Crystal record: Pb3Zn2Te5 (I-4m2)

This crystal was built from Cd3Zn2Te5 (I-4m2; itself made from CdTe by substitution) by replacing Cd by Pb.

How was it computed?
We optimised the atoms and lattice with plane-wave HSE06 in our DFT code, keeping the symmetry. For comparison we relaxed it with r2SCAN (our DFT code).

Computing times, on virtual CPUs of a shared AMD EPYC server
Method | k-points | One run
HSE06 (our DFT code) | 4×4×4 | 1.7 min on 4 CPUs
r2SCAN (our DFT code) | 5×5×5 | 1.9 min on 1 CPU
r2SCAN+rVV10 (our DFT code) | 5×5×5 | 68 s on 2 CPUs
B1WC (VASP) | 3×3×3 | not given
One run is the wall time to compute the 10-atom cell from scratch, at fixed geometry with those k-points, plus any analysis of its bands, orbitals and charges, which differs between methods. Semilocal runs correct the energies, forces and stresses of HSE06 (our DFT code) for a coarse k-mesh, and a single run's time leaves them out.

A machine-learned potential finds that this structure, once disturbed, distorts and gains at least 63 meV per atom. Spin-orbit coupling is left out of the properties listed below, though the crystal holds Pb and Te. The HSE06 k-mesh is coarse, which can put its gap about 0.05 eV off.

Where are the atoms?
The crystal is tetragonal (I-4m2). Its primitive cell in JSON:
{"lattice_angstrom": [[0.0, -4.6208, 0.0], [-4.6208, 0.0, 0.0], [2.3104, -2.3104, -18.3697]], "species": ["Zn", "Zn", "Pb", "Pb", "Pb", "Te", "Te", "Te", "Te", "Te"], "fractional": [[0.9036, 0.0964, 0.1928], [0.0964, 0.9036, 0.8072], [0.5, 0.5, 0.0], [0.6929, 0.3071, 0.6142], [0.3071, 0.6929, 0.3858], [0.5578, 0.9422, 0.8844], [0.1351, 0.3649, 0.7297], [0.75, 0.75, 0.5], [0.3649, 0.1351, 0.2703], [0.9422, 0.5578, 0.1156]]}

What does the calculation predict?
Method | Band gap (eV) | Formation energy (eV/atom) | Volume per atom (Å³) | Harmonic-mean electron mass (m_e)
HSE06 | 0.79 | −0.332 | 39.22 | n/a
r2SCAN | 0.48 | −0.323 | 38.82 | 1.166

In HSE06 the gap is indirect. AK13 in the program VASP disagrees on the harmonic-mean electron mass, giving 2.127 m_e. Local-orbital PBEsol in the program CP2K disagrees on the band gap, giving 0.15 eV.

What is known of its stability?
At 0 K, HSE06 finds a vibration that is very soft or unstable.